Computed properties of Sr2ScVO6 (I4/m)

The starting structure is that of SrTiO3 (I4/mcm), with Ti replaced by equal parts of Sc and V in one ordered arrangement.

How was it computed?
PBE: plane-wave DFT (our DFT code), gave the structure
HSE06: hybrid DFT (our DFT code), at the PBE geometry
CHGNet 0.3.0: machine-learned potential, relaxed for itself
LAK: meta-GGA DFT (VASP), at the PBE geometry

Computing times, on virtual CPUs of a shared Intel Xeon (Granite Rapids) server
Method | k-points | One run
PBE (our DFT code) | 7×7×7 | 19 s on 1 CPU
LAK (VASP) | 7×7×7 | not given
HSE06 (our DFT code) | 4×4×4 | 84 s on 2 CPUs
CHGNet 0.3.0 | n/a | under 1 s on 1 CPU
One run is the wall time to compute the 10-atom cell from scratch, at fixed geometry with those k-points, plus any analysis of its bands, orbitals and charges, which differs between methods.

What does the calculation predict?
Property | Method and value
Band gap (eV) | PBE gives 1.40, HSE06 gives 2.71, LAK gives 1.77
Formation energy (eV/atom) | PBE gives −2.953
Volume per atom (Å³) | PBE gives 12.46, CHGNet 0.3.0 gives 12.61
Bulk modulus (GPa) | PBE gives 152, CHGNet 0.3.0 gives 143
Shear modulus (GPa) | PBE gives 50, CHGNet 0.3.0 gives 68
Debye temperature from elasticity (K) | PBE gives 461, CHGNet 0.3.0 gives 536

In PBE the gap is nearly direct.

What is known of its stability?
At 0 K, PBE finds no imaginary vibration at the zone centre.

Where are the atoms?
Tetragonal, I4/m (No. 87), with a = 5.587 Å, c = 7.983 Å
O 8h (0.270, 0.204, 0), 4e (0, 0, 0.238)
Sc 2b (0, 0, 1/2)
V 2a (0, 0, 0)
Sr 4d (0, 1/2, 1/4)